Relaxed structures: WMoSe2Te2

In WMoSe2Te2, one W atom in 4 was replaced by Sc, Nb or Sb. All runs used one cell of 24 atoms, in which the atoms and the lattice relaxed.

WMoSe2Te2 (P3m1), relaxed in r2SCAN+D3(BJ):
{"group": "P3m1", "cell": {"a": 3.415, "c": 13.599}, "sites": [["Mo", "1b", "1/3", "2/3", 0.7344], ["Se", "1b", "1/3", "2/3", 0.384], ["Se", "1c", "2/3", "1/3", 0.6164], ["Te", "1b", "1/3", "2/3", 0.1291], ["Te", "1c", "2/3", "1/3", 0.8705], ["W", "1c", "2/3", "1/3", 0.2656]]}

Sc substituting for W in WMoSe2Te2 (P3m1), 1 in 4, spin-polarized, relaxed in r2SCAN+D3(BJ):
{"group": "P3m1", "cell": {"a": 6.921, "c": 13.555}, "sites": [["Mo", "1b", "1/3", "2/3", 0.2678], ["Mo", "3d", 0.3338, 0.1669, 0.2672], ["Sc", "1a", 0, 0, 0.7294], ["Se", "1a", 0, 0, 0.3836], ["Se", "1b", "1/3", "2/3", 0.6258], ["Se", "3d", 0.3382, 0.1691, 0.6094], ["Se", "3d", 0.5002, 0.0005, 0.3843], ["Te", "1a", 0, 0, 0.132], ["Te", "1b", "1/3", "2/3", 0.8563], ["Te", "3d", 0.0008, 0.5004, 0.1317], ["Te", "3d", 0.3381, 0.169, 0.8772], ["W", "3d", 0.5175, 0.035, 0.7319]]}

Sc substituting for W in WMoSe2Te2 (P3m1), 1 in 4, spin-polarized, relaxed in PBE+D3(BJ):
{"group": "P3m1", "cell": {"a": 6.849, "c": 13.231}, "sites": [["Mo", "1b", "1/3", "2/3", 0.2666], ["Mo", "3d", 0.3343, 0.1672, 0.2659], ["Sc", "1a", 0, 0, 0.7301], ["Se", "1a", 0, 0, 0.3863], ["Se", "1b", "1/3", "2/3", 0.6231], ["Se", "3d", 0.338, 0.169, 0.6059], ["Se", "3d", 0.5002, 0.0005, 0.3873], ["Te", "1a", 0, 0, 0.1259], ["Te", "1b", "1/3", "2/3", 0.8639], ["Te", "3d", 0.0011, 0.5005, 0.125], ["Te", "3d", 0.3367, 0.1683, 0.8838], ["W", "3d", 0.5156, 0.0312, 0.7335]]}

Nb substituting for W in WMoSe2Te2 (P3m1), 1 in 4, relaxed in r2SCAN+D3(BJ):
{"group": "P3m1", "cell": {"a": 6.883, "c": 13.452}, "sites": [["Mo", "1b", "1/3", "2/3", 0.2677], ["Mo", "3d", 0.3334, 0.1667, 0.2673], ["Nb", "1a", 0, 0, 0.7313], ["Se", "1a", 0, 0, 0.3852], ["Se", "1b", "1/3", "2/3", 0.6163], ["Se", "3d", 0.3384, 0.1692, 0.6134], ["Se", "3d", 0.5002, 0.0004, 0.3854], ["Te", "1a", 0, 0, 0.1301], ["Te", "1b", "1/3", "2/3", 0.8683], ["Te", "3d", 0.0003, 0.5002, 0.1302], ["Te", "3d", 0.3366, 0.1683, 0.8719], ["W", "3d", 0.5016, 0.0032, 0.7322]]}

Nb substituting for W in WMoSe2Te2 (P3m1), 1 in 4, relaxed in PBE+D3(BJ):
{"group": "P3m1", "cell": {"a": 6.821, "c": 13.128}, "sites": [["Mo", "1b", "1/3", "2/3", 0.2663], ["Mo", "3d", 0.3334, 0.1667, 0.2659], ["Nb", "1a", 0, 0, 0.7331], ["Se", "1a", 0, 0, 0.3878], ["Se", "1b", "1/3", "2/3", 0.6134], ["Se", "3d", 0.3376, 0.1688, 0.6102], ["Se", "3d", 0.5002, 0.0005, 0.388], ["Te", "1a", 0, 0, 0.1235], ["Te", "1b", "1/3", "2/3", 0.8752], ["Te", "3d", 0.0004, 0.5002, 0.1235], ["Te", "3d", 0.3361, 0.168, 0.8788], ["W", "3d", 0.5018, 0.0036, 0.7337]]}

Sb substituting for W in WMoSe2Te2 (P3m1), 1 in 4, relaxed in r2SCAN+D3(BJ):
{"group": "P3m1", "cell": {"a": 6.949, "c": 13.594}, "sites": [["Mo", "1b", "1/3", "2/3", 0.2669], ["Mo", "3d", 0.3335, 0.1668, 0.267], ["Sb", "1a", 0, 0, 0.71], ["Se", "1a", 0, 0, 0.3834], ["Se", "1b", "1/3", "2/3", 0.6241], ["Se", "3d", 0.0005, 0.5003, 0.3833], ["Se", "3d", 0.3657, 0.1829, 0.6084], ["Te", "1a", 0, 0, 0.1326], ["Te", "1b", "1/3", "2/3", 0.8679], ["Te", "3d", 0.0003, 0.5001, 0.1323], ["Te", "3d", 0.3508, 0.1754, 0.878], ["W", "3d", 0.5036, 0.0072, 0.7361]]}

Sb substituting for W in WMoSe2Te2 (P3m1), 1 in 4, relaxed in PBE+D3(BJ):
{"group": "P3m1", "cell": {"a": 6.877, "c": 13.287}, "sites": [["Mo", "1b", "1/3", "2/3", 0.2658], ["Mo", "3d", 0.3337, 0.1668, 0.2661], ["Sb", "1a", 0, 0, 0.7118], ["Se", "1a", 0, 0, 0.3865], ["Se", "1b", "1/3", "2/3", 0.6206], ["Se", "3d", 0.0008, 0.5004, 0.3863], ["Se", "3d", 0.368, 0.184, 0.6041], ["Te", "1a", 0, 0, 0.1269], ["Te", "1b", "1/3", "2/3", 0.8743], ["Te", "3d", 0.0004, 0.5002, 0.1263], ["Te", "3d", 0.3477, 0.1739, 0.8849], ["W", "3d", 0.5034, 0.0068, 0.737]]}
